Relaxed structures: SiGe5N8

In SiGe5N8, one Ge atom in 10 (site 5 of 5) was replaced by Al, Ce or Bi. All runs used one cell of 28 atoms, in which the atoms and the lattice relaxed.

Al substituting for Ge (site 5 of 5) in SiGe5N8 (Pm), 1 in 10, spin-polarized, relaxed in PBEsol:
28
Lattice="0 0 6.0955 7.9817 -0.0156 0 3.9773 6.946 0" pbc="T T T"
Al 5.491 1.198 0.762
Ge 2.259 1.653 0.762
N 3.977 2.301 0.762
N 6.962 2.369 0.762
Ge 4.218 4.111 0.762
N 10.505 4.796 0.762
N 6.497 6.76 0.762
N 5.482 0.176 2.288
N 1.336 2.115 2.289
Si 7.719 2.827 2.27
N 5.08 4.644 2.283
N 7.964 4.565 2.298
Ge 9.655 5.316 2.295
Ge 6.553 5.747 2.284
Ge 5.494 1.155 3.81
Ge 2.254 1.644 3.81
N 3.996 2.286 3.81
N 6.941 2.364 3.81
Ge 4.243 4.11 3.81
N 10.512 4.742 3.81
N 6.5 6.758 3.81
N 5.482 0.176 5.332
N 1.336 2.115 5.33
Si 7.719 2.827 5.349
N 5.08 4.644 5.337
N 7.964 4.565 5.322
Ge 9.655 5.316 5.324
Ge 6.553 5.747 5.335

Ce substituting for Ge (site 5 of 5) in SiGe5N8 (Pm), 1 in 10, relaxed in PBEsol:
28
Lattice="0 0 6.2051 8.0998 -0.0969 0 3.9657 6.9894 0" pbc="T T T"
Ce 5.309 1.152 0.776
Ge 2.127 1.668 0.776
N 7.198 2.369 0.776
N 3.706 2.554 0.776
Ge 4.166 4.299 0.776
N 10.626 5.014 0.776
N 6.719 6.826 0.776
Si 7.84 2.786 2.333
N 5.117 4.693 2.313
Ge 6.656 5.742 2.334
N 1.295 2.057 2.377
N 8.048 4.52 2.366
Ge 9.759 5.182 2.395
N 5.556 -0.021 2.502
Ge 5.578 1.12 3.878
Ge 2.31 1.618 3.878
N 4.086 2.244 3.878
N 7.011 2.334 3.878
Ge 4.322 4.086 3.878
N 10.655 4.533 3.878
N 6.564 6.76 3.878
N 5.556 -0.021 5.255
N 1.295 2.057 5.379
Si 7.84 2.786 5.424
N 8.048 4.52 5.391
N 5.117 4.693 5.444
Ge 9.759 5.182 5.361
Ge 6.656 5.742 5.423

Bi substituting for Ge (site 5 of 5) in SiGe5N8 (Pm), 1 in 10, spin-polarized, relaxed in PBEsol:
28
Lattice="0 0 6.2065 8.0633 -0.0222 0 4.0126 7.0496 0" pbc="T T T"
Bi 5.44 1.18 0.776
Ge 2.165 1.683 0.776
N 3.775 2.534 0.776
N 7.17 2.521 0.776
Ge 4.217 4.294 0.776
N 10.603 5.016 0.776
N 6.653 6.888 0.776
Si 7.831 2.906 2.349
N 5.122 4.748 2.321
Ge 6.63 5.84 2.335
N 1.32 2.111 2.367
N 8.038 4.633 2.367
Ge 9.754 5.273 2.388
N 5.574 0.025 2.529
Ge 5.575 1.198 3.879
Ge 2.319 1.666 3.879
N 4.085 2.291 3.879
N 6.997 2.435 3.879
Ge 4.335 4.123 3.879
N 10.626 4.624 3.879
N 6.561 6.86 3.879
N 5.574 0.025 5.229
N 1.32 2.111 5.391
Si 7.831 2.906 5.409
N 8.038 4.633 5.391
N 5.122 4.748 5.437
Ge 9.754 5.273 5.371
Ge 6.63 5.84 5.423
